Computed properties of TaMoCN (Pmn21)

TaMoCN was modelled from TaNbCN (Pmn21; itself made from NbN by substitution) by replacing Nb by Mo.

Method
The geometry is from r2SCAN (our DFT code, 500 eV cutoff) under symmetry constraints. Values from PBEsol (our DFT code) follow a separate relaxation.

Computing times, on virtual CPUs of a shared AMD EPYC server
Method | k-points | One run
r2SCAN (our DFT code) | 13×8×8 | 97 s on 1 CPU
PBEsol (our DFT code) | 13×8×8 | 76 s on 1 CPU
mBEEF (VASP) | 13×8×8 | not given
revTPSS (VASP) | 13×8×8 | not given
HSE06 (our DFT code) | 11×7×7 | 59 s on 6 CPUs
PBEsol+DMFT (w2dynamics) | 12×8×6 | not given
One run is the wall time to compute the 8-atom cell from scratch, at fixed geometry with those k-points, plus any analysis of its bands, orbitals and charges, which differs between methods. DMFT's k-points and times are for primitive cells, which can have fewer atoms, and one run covers its bands and all the iterations of its loop.

The formation energy's elemental references include diamond-cubic C. The resistivity is only the part that phonons cause in a perfect, ordered crystal, by the Boltzmann equation with harmonic phonons and no thermal expansion. In tests, half of 74 compounds measured 1.1 to 2 times r2SCAN's value, or 1.2 to 2.1 times PBEsol's, in part from their defects. A quarter measured more, carbides often several times as much, and a few about a third less than was computed. Spin-orbit coupling is left out, and can matter with Ta: in tests with Ta, W, Re, Ir and Pt, leaving it out put the resistivity 4 to 36% low. The mean over directions is the inverse of the mean conductivity, and is near a polycrystal's value.

Structure
The crystal is orthorhombic (Pmn21). Its primitive cell in POSCAR format:
TaMoCN
1.0
2.9511 0 0
0 5.5484 0
0 0 5.0983
C N Mo Ta
2 2 2 2
Direct
0 0.2614 0.0016
0.5 0.7386 0.5016
0 0.7453 0.9987
0.5 0.2547 0.4987
0.5 0.4976 0.1651
0 0.5024 0.6651
0.5 0.0038 0.8346
0 0.9962 0.3346

Properties
Formation energy (eV/atom): r2SCAN gives −0.567, PBEsol gives −0.582
Volume per atom (Å³): r2SCAN gives 10.44, PBEsol gives 10.26
Resistivity from phonons at 300 K (mean over directions), in μΩ cm: r2SCAN gives 46.9, PBEsol gives 45.8
Bulk modulus (GPa): PBEsol gives 359

It has no band gap in r2SCAN, and the states at the Fermi level are mainly Ta d and Mo d. It has none in HSE06 either. The machine-learned potential MACE-MPA-0 disagrees on the bulk modulus, giving 223 GPa. Dynamical mean-field theory (PBEsol+DMFT in w2dynamics; U = 3.7 eV and J = 0.53 eV on Mo d; a static U of 6 eV on N p) describes the paramagnet at 600 K. Such results depend on U and J, and some true Mott insulators stay metals. The paramagnet is a Fermi liquid. It has a mass enhancement of 1.0 and no large unscreened d moment.

Stability
At 0 K, r2SCAN finds no imaginary vibration in a supercell of 128 atoms.